Relaxed structures: Ba3RuO6

In Ba3RuO6, every Ba atom was replaced by Ca or Sr. Each began in the structure of Ba3RuO6, and the atoms and the lattice relaxed within its symmetry.

Ba3RuO6 (C2/m), spin-polarized, unstable to distortion according to a learned potential, relaxed in PBEsol (VASP):
{"group": "C2/m", "cell": {"a": 10.297, "b": 5.986, "c": 6.272, "beta": 122.91}, "sites": [["Ba", "2a", 0, 0, 0], ["Ba", "4i", 0.2398, 0, 0.7232], ["O", "4i", 0.2055, 0.5, 0.7962], ["O", "8j", 0.0581, 0.2734, 0.3491], ["Ru", "2d", 0, 0.5, 0.5]]}

Ca3RuO6 (C2/m), spin-polarized, unstable to distortion according to a learned potential, relaxed in PBEsol (VASP):
{"group": "C2/m", "cell": {"a": 9.555, "b": 5.661, "c": 5.644, "beta": 123.48}, "sites": [["Ca", "2a", 0, 0, 0], ["Ca", "4i", 0.2456, 0, 0.7148], ["O", "4i", 0.2189, 0.5, 0.841], ["O", "8j", 0.0703, 0.2635, 0.3442], ["Ru", "2d", 0, 0.5, 0.5]]}

Sr3RuO6 (C2/m), spin-polarized, unstable to distortion according to a learned potential, relaxed in PBEsol (VASP):
{"group": "C2/m", "cell": {"a": 9.934, "b": 5.832, "c": 5.96, "beta": 123.23}, "sites": [["O", "4i", 0.2123, 0.5, 0.8175], ["O", "8j", 0.0632, 0.2692, 0.3456], ["Ru", "2d", 0, 0.5, 0.5], ["Sr", "2a", 0, 0, 0], ["Sr", "4i", 0.2425, 0, 0.7206]]}

Ca3RuO6 (C2/m), held on the lattice of Ba3RuO6, spin-polarized, relaxed in r2SCAN (VASP):
{"group": "C2/m", "cell": {"a": 10.416, "b": 6.055, "c": 6.322, "beta": 123.26}, "sites": [["Ca", "2a", 0, 0, 0], ["Ca", "4i", 0.2426, 0, 0.6333], ["O", "4i", 0.2072, 0.5, 0.77], ["O", "8j", 0.0612, 0.2681, 0.3393], ["Ru", "2d", 0, 0.5, 0.5]]}

Ca3RuO6 (C2/m), held on the lattice of Ba3RuO6, spin-polarized, relaxed in PBEsol (VASP):
{"group": "C2/m", "cell": {"a": 10.297, "b": 5.986, "c": 6.272, "beta": 122.91}, "sites": [["Ca", "2a", 0, 0, 0], ["Ca", "4i", 0.2423, 0, 0.6282], ["O", "4i", 0.2099, 0.5, 0.7645], ["O", "8j", 0.0595, 0.2673, 0.3362], ["Ru", "2d", 0, 0.5, 0.5]]}
